Relaxed structures: SnGeSSe

In a sheet of SnGeSSe, every Ge atom was replaced by Zn, Cd or Pb. Each began in the structure of SnGeSSe, and the atoms and the in-plane lattice relaxed within its symmetry.

A sheet of SnGeSSe, relaxed in PBEsol (GPAW):
4
Lattice="3.936 0 0 0 4.3177 0 0 0 15.9466" pbc="T T F"
Sn 0 3.964 6.688
Se 1.968 1.98 6.836
S 0 4.262 9.232
Ge 1.968 1.546 9.325

A sheet of SnZnSSe, relaxed in PBEsol (GPAW):
4
Lattice="3.923 0 0 0 4.5797 0 0 0 15.7711" pbc="T T F"
Sn 0 4.267 6.702
Se 1.961 2.355 6.765
Zn 1.961 1.162 8.844
S 0 0.102 9.316

A sheet of SnCdSSe, relaxed in PBEsol (GPAW):
4
Lattice="4.1582 0 0 0 4.2992 0 0 0 15.8813" pbc="T T F"
Se 2.079 2.235 6.672
Sn 0 4.082 6.735
Cd 2.079 1.209 9.057
S 0 4.176 9.385

A sheet of SnPbSSe, relaxed in PBEsol (GPAW):
4
Lattice="4.1967 0 0 0 4.1967 0 0 0 16.0071" pbc="T T F"
Se 2.098 1.807 6.684
Sn 0 3.905 6.704
S 0 3.905 9.278
Pb 2.098 1.807 9.44

A sheet of SnCdSSe, held on the lattice of SnGeSSe, relaxed in PBEsol (GPAW):
4
Lattice="3.9352 0 0 0 4.3188 0 0 0 15.9466" pbc="T T F"
Se 1.968 2.138 6.647
Sn 0 4.079 6.81
Cd 1.968 1.388 9.159
S 0 4.15 9.466
